Crystal record: AgCu2Sb (P-6m2)

This crystal was modelled from InCu2Sb (P-6m2; itself made from SnCu by substitution) by replacing In by Ag.

PBEsol: plane-wave DFT, gave the structure
PET-OMat-S: machine-learned potential, relaxed for itself

Computing times, on virtual CPUs of a shared Intel Xeon (Granite Rapids) server
Method | k-points | One run
PBEsol | 11×11×8 | 48 s on 1 CPU
r2SCAN | 11×11×8 | 68 s on 1 CPU
PET-OMat-S | n/a | under 1 s on 1 CPU
One run is the wall time to compute the 4-atom cell from scratch, at fixed geometry with those k-points, plus any analysis of its bands, orbitals and charges, which differs between methods.

A machine-learned potential finds that this structure, once disturbed, distorts and gains at least 68 meV per atom. PBEsol: This metal's shear constants change too much with the k-mesh or smearing to give. The plasma energy is the unscreened one, from the bands' slopes on the Fermi surface, which was sampled on a fine grid of its own, and not on the k-mesh. It is not the plasmon's energy, which is shifted by transitions between bands. Among metals that have been measured, Drude fits to optical data mostly come within 10% of such values for simple and noble metals. They are up to about 40% lower for transition metals and their compounds, and lower still for strongly correlated ones. The mean over directions is a root mean square. The product ρλ of resistivity and mean free path follows from the Fermi surface alone, which was sampled on a fine grid of its own, and not on the k-mesh. It assumes one mean free path λ for all electrons, and gives neither ρ nor λ by itself. The smaller it is, the less resistivity a thin film's or wire's surfaces add. As a guide to real films it is rough: among metals that have been measured, fits to resistivity against thickness match it for some, and are larger for most, at times tenfold. The mean over directions is a harmonic one.

The crystal is hexagonal (P-6m2). Its primitive cell in extended XYZ format, in Å:
4
Lattice="4.0552 0 0 -2.0276 3.5119 0 0 0 4.8725" pbc="T T T"
Cu 2.028 1.171 3.652
Cu 2.028 1.171 1.221
Ag 0 2.341 2.436
Sb 0 0 0

Formation energy (eV/atom): PBEsol gives 0.186, PET-OMat-S gives 0.165
Volume per atom (Å³): PBEsol gives 17.35, PET-OMat-S gives 18.21
Drude plasma energy (mean over directions), in eV: PBEsol gives 7.61
Resistivity times mean free path, ρλ (mean over directions), in 10⁻¹⁶ Ω m²: PBEsol gives 7.93

It has no band gap in PBEsol.

At 0 K, PET-OMat-S finds a vibration that is very soft or unstable. In PBEsol it is unstable against its elements.